Relaxed structures: V2O3

In V2O3, one O atom in 24 was replaced by H or C. All runs used one cell of 40 atoms, in which the atoms and the lattice relaxed.

C substituting for O in V2O3 (R-3c), 1 in 24, spin-polarized, relaxed in PBEsol (doubtful):
{"group": "C2", "cell": {"a": 10.945, "b": 9.614, "c": 7.261, "beta": 100.25}, "sites": [["C", "2b", 0, 0.5943, 0.5], ["O", "2a", 0, 0.4121, 0], ["O", "2a", 0, 0.9116, 0], ["O", "2b", 0, 0.0884, 0.5], ["O", "4c", 0.0807, 0.8356, 0.6626], ["O", "4c", 0.081, 0.1683, 0.1617], ["O", "4c", 0.0823, 0.3284, 0.6626], ["O", "4c", 0.0829, 0.6697, 0.1615], ["O", "4c", 0.1685, 0.9235, 0.3371], ["O", "4c", 0.1689, 0.5793, 0.8363], ["O", "4c", 0.1693, 0.0817, 0.8379], ["O", "4c", 0.1699, 0.4169, 0.335], ["O", "4c", 0.2485, 0.6608, 0.5022], ["O", "4c", 0.2496, 0.8374, 0.9994], ["V", "4c", 0.09, 0.7489, 0.9082], ["V", "4c", 0.0906, 0.2499, 0.4094], ["V", "4c", 0.0909, 0.2495, 0.9116], ["V", "4c", 0.0917, 0.7489, 0.4131], ["V", "4c", 0.1509, 0.4976, 0.5805], ["V", "4c", 0.1591, 0.9992, 0.0901], ["V", "4c", 0.16, 0.5001, 0.0881], ["V", "4c", 0.16, 0.0012, 0.5897]]}
